Relaxed structures: Hf3NbO8

Biaxial strain was applied to Hf3NbO8 in the (110) plane. Positive strain is tensile. The atoms and the rest of the lattice relaxed, so that the only stress is the imposed one.

Hf3NbO8 (P-4m2), -1.6% biaxial strain in the (110) plane, relaxed in r2SCAN (VASP):
{"group": "C222", "cell": {"a": 4.952, "b": 5.071, "c": 10.111}, "sites": [["Hf", "2a", 0, 0, 0], ["Hf", "4j", 0, 0.5, 0.2518], ["Nb", "2d", 0, 0, 0.5], ["O", "4k", 0.25, 0.25, 0.1497], ["O", "4k", 0.25, 0.25, 0.4012], ["O", "4k", 0.25, 0.25, 0.646], ["O", "4k", 0.25, 0.25, 0.8978]]}

Hf3NbO8 (P-4m2), -1.6% biaxial strain in the (110) plane, relaxed in PBE (VASP):
{"group": "C222", "cell": {"a": 4.987, "b": 5.106, "c": 10.21}, "sites": [["Hf", "2a", 0, 0, 0], ["Hf", "4j", 0, 0.5, 0.252], ["Nb", "2d", 0, 0, 0.5], ["O", "4k", 0.25, 0.25, 0.1507], ["O", "4k", 0.25, 0.25, 0.4024], ["O", "4k", 0.25, 0.25, 0.6465], ["O", "4k", 0.25, 0.25, 0.8986]]}

Hf3NbO8 (P-4m2), -0.8% biaxial strain in the (110) plane, relaxed in r2SCAN (VASP):
{"group": "C222", "cell": {"a": 4.992, "b": 5.051, "c": 10.193}, "sites": [["Hf", "2a", 0, 0, 0], ["Hf", "4j", 0, 0.5, 0.2517], ["Nb", "2d", 0, 0, 0.5], ["O", "4k", 0.25, 0.25, 0.1512], ["O", "4k", 0.25, 0.25, 0.4027], ["O", "4k", 0.25, 0.25, 0.6476], ["O", "4k", 0.25, 0.25, 0.8993]]}

Hf3NbO8 (P-4m2), -0.8% biaxial strain in the (110) plane, relaxed in PBE (VASP):
{"group": "C222", "cell": {"a": 5.027, "b": 5.087, "c": 10.293}, "sites": [["Hf", "2a", 0, 0, 0], ["Hf", "4j", 0, 0.5, 0.252], ["Nb", "2d", 0, 0, 0.5], ["O", "4k", 0.25, 0.25, 0.1521], ["O", "4k", 0.25, 0.25, 0.4038], ["O", "4k", 0.25, 0.25, 0.648], ["O", "4k", 0.25, 0.25, 0.9001]]}

Hf3NbO8 (P-4m2), +0.8% biaxial strain in the (110) plane, relaxed in r2SCAN (VASP):
{"group": "C222", "cell": {"a": 5.012, "b": 5.072, "c": 10.358}, "sites": [["Hf", "2a", 0, 0, 0], ["Hf", "4j", 0, 0.5, 0.2516], ["Nb", "2d", 0, 0, 0.5], ["O", "4k", 0.25, 0.25, 0.0976], ["O", "4k", 0.25, 0.25, 0.3493], ["O", "4k", 0.25, 0.25, 0.5944], ["O", "4k", 0.25, 0.25, 0.8459]]}

Hf3NbO8 (P-4m2), +0.8% biaxial strain in the (110) plane, relaxed in PBE (VASP):
{"group": "C222", "cell": {"a": 5.049, "b": 5.108, "c": 10.459}, "sites": [["Hf", "2a", 0, 0, 0], ["Hf", "4j", 0, 0.5, 0.2519], ["Nb", "2d", 0, 0, 0.5], ["O", "4k", 0.25, 0.25, 0.0968], ["O", "4k", 0.25, 0.25, 0.3488], ["O", "4k", 0.25, 0.25, 0.5931], ["O", "4k", 0.25, 0.25, 0.8448]]}

Hf3NbO8 (P-4m2), +1.6% biaxial strain in the (110) plane, relaxed in r2SCAN (VASP):
{"group": "C222", "cell": {"a": 4.993, "b": 5.113, "c": 10.44}, "sites": [["Hf", "2a", 0, 0, 0], ["Hf", "4j", 0, 0.5, 0.2515], ["Nb", "2d", 0, 0, 0.5], ["O", "4k", 0.25, 0.25, 0.0961], ["O", "4k", 0.25, 0.25, 0.3477], ["O", "4k", 0.25, 0.25, 0.5929], ["O", "4k", 0.25, 0.25, 0.8444]]}

Hf3NbO8 (P-4m2), +1.6% biaxial strain in the (110) plane, relaxed in PBE (VASP):
{"group": "C222", "cell": {"a": 5.029, "b": 5.149, "c": 10.542}, "sites": [["Hf", "2a", 0, 0, 0], ["Hf", "4j", 0, 0.5, 0.2518], ["Nb", "2d", 0, 0, 0.5], ["O", "4k", 0.25, 0.25, 0.0952], ["O", "4k", 0.25, 0.25, 0.3471], ["O", "4k", 0.25, 0.25, 0.5915], ["O", "4k", 0.25, 0.25, 0.8433]]}

Hf3NbO8 (P-4m2), +1.6% biaxial strain in the (110) plane, other dimensions held, relaxed in r2SCAN (VASP):
{"group": "C222", "cell": {"a": 5.032, "b": 5.113, "c": 10.44}, "sites": [["Hf", "2a", 0, 0, 0], ["Hf", "4j", 0, 0.5, 0.2515], ["Nb", "2d", 0, 0, 0.5], ["O", "4k", 0.25, 0.25, 0.0956], ["O", "4k", 0.25, 0.25, 0.3472], ["O", "4k", 0.25, 0.25, 0.5924], ["O", "4k", 0.25, 0.25, 0.8439]]}

Hf3NbO8 (P-4m2), +1.6% biaxial strain in the (110) plane, other dimensions held, relaxed in PBE (VASP):
{"group": "C222", "cell": {"a": 5.068, "b": 5.149, "c": 10.542}, "sites": [["Hf", "2a", 0, 0, 0], ["Hf", "4j", 0, 0.5, 0.2518], ["Nb", "2d", 0, 0, 0.5], ["O", "4k", 0.25, 0.25, 0.0948], ["O", "4k", 0.25, 0.25, 0.3466], ["O", "4k", 0.25, 0.25, 0.5911], ["O", "4k", 0.25, 0.25, 0.8429]]}
